Relaxed structures: NbZn3

Films of NbZn3 with (111) faces were cut to different thicknesses. Each has the bulk's composition, and bare surfaces. The in-plane lattice was held at the bulk's, and all atoms relaxed.

The (111) surface of NbZn3 (Pm-3m), 4.5 Å film, relaxed in PBE (GPAW):
8
Lattice="5.5585 0 0 -2.7792 4.8138 0 0 0 15.2741" pbc="T T F"
Zn 0 1.484 6.229
Zn -1.494 4.072 6.229
Zn 1.494 4.072 6.229
Nb 2.779 1.605 7.046
Nb 0 3.209 8.228
Zn 1.285 0.742 9.045
Zn 4.274 0.742 9.045
Zn 2.779 3.33 9.045

The (111) surface of NbZn3 (Pm-3m), 6.8 Å film, relaxed in PBE (GPAW):
12
Lattice="5.5585 0 0 -2.7792 4.8138 0 0 0 17.5482" pbc="T T F"
Zn 0 1.563 6.467
Zn -1.426 4.032 6.467
Zn 1.426 4.032 6.467
Nb 2.779 1.605 6.591
Zn 1.39 0.802 8.774
Zn 4.169 0.802 8.774
Nb 0 3.209 8.774
Zn 2.779 3.209 8.774
Nb 0 0 10.957
Zn 2.779 0.042 11.081
Zn 1.426 2.386 11.081
Zn 4.132 2.386 11.081

The (111) surface of NbZn3 (Pm-3m), 9.1 Å film, relaxed in PBE (GPAW):
16
Lattice="5.5585 0 0 -2.7792 4.8138 0 0 0 19.8223" pbc="T T F"
Zn 0 1.505 6.31
Zn -1.475 4.061 6.31
Zn 1.475 4.061 6.31
Nb 2.779 1.605 6.877
Nb 0 3.209 8.386
Zn 1.308 0.755 8.9
Zn 4.251 0.755 8.9
Zn 2.779 3.304 8.9
Zn -1.308 2.454 10.922
Zn 1.308 2.454 10.922
Zn 0 4.719 10.922
Nb 0 0 11.436
Nb 2.779 1.605 12.945
Zn 0 1.704 13.512
Zn -1.304 3.962 13.512
Zn 1.304 3.962 13.512
